Trigonal Au2Ag2In from first principles

This crystal was built from Au2Cu2In (P3m1; itself made from Au by substitution) by replacing Cu by Ag.

How was it computed?
Structure relaxed by PBEsol in the program VASP. Relaxed separately: the machine-learned potential PET-OMat-S.

Computing times, on virtual CPUs of a shared server
Method | k-points | Work | Runs | Total CPU time
PBEsol (VASP) | 13×13×2 | 4 cells of 10 atoms, relaxed | 27 | 2.9 h
r2SCAN (VASP) | 13×13×2 | 2 cells of 10 atoms, fixed geometry | 2 | 6.5 h
PET-OMat-S | n/a | 4 cells of 10 atoms, relaxed, some with phonons and elastic constants | 205 | 1.4 min
This crystal was computed as one of a series. A total includes any relaxation, mostly from another method's geometry, and further runs for band edges, spin states, other properties or references, whose cells and meshes can differ.

The density of states is a broadened average over interpolated bands, and can be 20% or more from the value at the Fermi level itself.

What does the calculation predict?
Formation energy (eV/atom): PBEsol gives 0.009, PET-OMat-S gives −0.003
Volume per atom (Å³): PBEsol gives 17.86, PET-OMat-S gives 19.16
Bulk modulus (GPa): PET-OMat-S gives 81
Density of states at E_F (states/eV per atom): PBEsol gives 0.29

It has no band gap in PBEsol.

What is known of its stability?
At 0 K, PET-OMat-S finds no imaginary vibration in a supercell of 40 atoms.

Where are the atoms?
data_Au2Ag2In
_symmetry_space_group_name_H-M 'P3m1'
_symmetry_Int_Tables_number 156
_cell_length_a 2.97
_cell_length_b 2.97
_cell_length_c 23.375
_cell_angle_alpha 90
_cell_angle_beta 90
_cell_angle_gamma 120
loop_
_atom_site_label
_atom_site_fract_x
_atom_site_fract_y
_atom_site_fract_z
Ag1 0 0 0.1537
Ag2 0 0 0.3494
Ag3 0 0 0.9479
Ag4 0.3333 0.6667 0.851
In1 0.3333 0.6667 0.051
In2 0.3333 0.6667 0.6493
Au1 0.3333 0.6667 0.2518
Au2 0 0 0.5465
Au3 0.3333 0.6667 0.4466
Au4 0 0 0.7528